Relaxed structures: YAu

In YAu, every Y atom was replaced by Li, Cd or Lu. Each began in the structure of YAu, and the atoms and the lattice relaxed within its symmetry.

YAu (Pm-3m), relaxed in AM05 (SIESTA):
{"group": "Pm-3m", "cell": {"a": 3.545}, "sites": [["Au", "1a", 0, 0, 0], ["Y", "1b", 0.5, 0.5, 0.5]]}

LiAu (Pm-3m), unstable to distortion according to a learned potential, relaxed in AM05 (SIESTA):
{"group": "Pm-3m", "cell": {"a": 3.064}, "sites": [["Au", "1a", 0, 0, 0], ["Li", "1b", 0.5, 0.5, 0.5]]}

CdAu (Pm-3m), unstable to distortion according to a learned potential, relaxed in PBEsol (VASP):
{"group": "Pm-3m", "cell": {"a": 3.322}, "sites": [["Au", "1a", 0, 0, 0], ["Cd", "1b", 0.5, 0.5, 0.5]]}

CdAu (Pm-3m), unstable to distortion according to a learned potential, relaxed in AM05 (SIESTA):
{"group": "Pm-3m", "cell": {"a": 3.32}, "sites": [["Au", "1a", 0, 0, 0], ["Cd", "1b", 0.5, 0.5, 0.5]]}

LuAu (Pm-3m), held on the lattice of YAu, relaxed in PBEsol (VASP):
{"group": "Pm-3m", "cell": {"a": 3.55}, "sites": [["Au", "1a", 0, 0, 0], ["Lu", "1b", 0.5, 0.5, 0.5]]}

LuAu (Pm-3m), held on the lattice of YAu, relaxed in AM05 (SIESTA):
{"group": "Pm-3m", "cell": {"a": 3.545}, "sites": [["Au", "1a", 0, 0, 0], ["Lu", "1b", 0.5, 0.5, 0.5]]}
